Crystal record: MgGa2GeN4 (Pmm2)

The starting structure is that of GaAlN2 (P-4m2), with Al replaced by equal parts of Mg and Ge in one ordered arrangement.

Method
PBEsol: plane-wave DFT (VASP), gave the structure
HSE06@PBE: hybrid DFT (GPAW), at the PBEsol geometry
PET-MAD-S 1.6: machine-learned potential, relaxed for itself
mBJ: DFT with a model potential (VASP), at the PBEsol geometry

Computing times, on virtual CPUs of a shared server
Method | k-points | One run
PBEsol (VASP) | 8×4×5 | not given
mBJ (VASP) | 8×4×5 | not given
HSE06@PBE (GPAW) | 4×2×3 | 82 s on 2 CPUs
PET-MAD-S 1.6 | n/a | under 1 s on 1 CPU
One run is the wall time to compute the 8-atom cell from scratch, at fixed geometry with those k-points, plus any analysis of its bands, orbitals and charges, which differs between methods.

Structure
The crystal is orthorhombic (Pmm2). Its primitive cell in POSCAR format:
MgGa2GeN4
1.0
3.1843 0 0
0 6.4838 0
0 0 4.5077
N Mg Ga Ge
4 1 2 1
Direct
0 0 0.7799
0.5 0.7319 0.2489
0 0.5 0.7299
0.5 0.2681 0.2489
0.5 0 0.5079
0 0.7551 0.0004
0 0.2449 0.0004
0.5 0.5 0.4836

Mg has 4 N at 2.01 to 2.09 Å; Ga has 4 N at 1.87 to 2.06 Å; Ge has 4 N at 1.84 to 1.94 Å.

Properties
Property | Method and value
Band gap (eV) | PBEsol gives 0.93, HSE06@PBE gives 2.33, mBJ gives 2.21
Formation energy (eV/atom) | PBEsol gives −0.592, PET-MAD-S 1.6 gives −0.638
Volume per atom (Å³) | PBEsol gives 11.63, PET-MAD-S 1.6 gives 11.64
Bulk modulus (GPa) | PBEsol gives 165, PET-MAD-S 1.6 gives 162
Harmonic-mean electron mass (m_e) | PBEsol gives 0.179, mBJ gives 0.263
Shear modulus (GPa) | PBEsol gives 89, PET-MAD-S 1.6 gives 98

In PBEsol the gap is indirect; the valence edge is mainly N p.

Stability
At 0 K, PBEsol finds no imaginary vibration at the zone centre.